Relaxed structures: Au

Films of Au with (100) faces were cut to different thicknesses. Each has the bulk's composition, and bare surfaces. The in-plane lattice was held at the bulk's, and all atoms relaxed.

The (100) surface of Au (I4/mmm), 5.1 Å film, relaxed in LDA (Quantum ESPRESSO):
3
Lattice="3.4251 0 0 0 2.8464 0 0 0 16.3886" pbc="T T F"
Au 1.713 1.423 6.559
Au 0 0 8.194
Au 1.713 1.423 9.83

The (100) surface of Au (I4/mmm), 8.5 Å film, relaxed in LDA (Quantum ESPRESSO):
5
Lattice="3.4251 0 0 0 2.8464 0 0 0 19.7771" pbc="T T F"
Au 1.713 1.423 6.535
Au 0 0 8.172
Au 1.713 1.423 9.889
Au 0 0 11.605
Au 1.713 1.423 13.243

The (100) surface of Au (I4/mmm), 11.9 Å film, relaxed in LDA (Quantum ESPRESSO):
7
Lattice="3.4251 0 0 0 2.8464 0 0 0 23.1657" pbc="T T F"
Au 1.713 1.423 6.517
Au 0 0 8.153
Au 1.713 1.423 9.881
Au 0 0 11.583
Au 1.713 1.423 13.284
Au 0 0 15.013
Au 1.713 1.423 16.648

The (100) surface of Au (I4/mmm), 15.2 Å film, relaxed in LDA (Quantum ESPRESSO):
9
Lattice="3.4251 0 0 0 2.8464 0 0 0 26.5543" pbc="T T F"
Au 1.713 1.423 6.51
Au 0 0 8.146
Au 1.713 1.423 9.866
Au 0 0 11.567
Au 1.713 1.423 13.277
Au 0 0 14.987
Au 1.713 1.423 16.689
Au 0 0 18.408
Au 1.713 1.423 20.045
